Computed properties of Sr2ZrNbO6 (P4/mmm)

This crystal was modelled from Sr2ZrVO6 (P4/mmm; itself made from SrVO3 by substitution) by replacing V by Nb.

The DFT code relaxed the cell in PBE, with the DFT code's soft PAW datasets, plane waves to 420 eV, Gaussian smearing of 0.1 eV. A copy was also relaxed with the machine-learned potential PET-OMat-S.

Computing times, on virtual CPUs of a shared Intel Xeon (Granite Rapids) server
Method | k-points | One run
PBE | 6×6×9 | 22 s on 1 CPU
r2SCAN | 6×6×9 | 40 s on 1 CPU
PET-OMat-S | n/a | under 1 s on 1 CPU
One run is the wall time to compute the 10-atom cell from scratch, at fixed geometry with those k-points, plus any analysis of its bands, orbitals and charges, which differs between methods.

A machine-learned potential finds that this structure, once disturbed, distorts and gains at least 24 meV per atom. The density of states is a broadened average over interpolated bands, and can be 20% or more from the value at the Fermi level itself.

Formation energy (eV/atom): PBE gives −3.011
Volume per atom (Å³): PBE gives 13.96, PET-OMat-S gives 14.13
Bulk modulus (GPa): PBE gives 162, PET-OMat-S gives 160
Density of states at E_F (states/eV per atom): PBE gives 0.26
Shear modulus (GPa): PBE gives 81, PET-OMat-S gives 75
Highest phonon at Γ (cm⁻¹): PBE gives 736, PET-OMat-S gives 750

It has no band gap in PBE, and the states at the Fermi level are mainly Nb d.

At 0 K, PBE finds it unstable, with imaginary vibration at the zone centre (down to 133i cm⁻¹).

{"space_group": "P4/mmm (No. 123)", "abc_angstrom": [5.823, 5.823, 4.116], "angles": [90, 90, 90], "sites": [["O", "4k", 0.2453, 0.2453, 0.5], ["O", "1c", 0.5, 0.5, 0], ["O", "1a", 0, 0, 0], ["Nb", "1b", 0, 0, 0.5], ["Sr", "2f", 0, 0.5, 0], ["Zr", "1d", 0.5, 0.5, 0.5]]}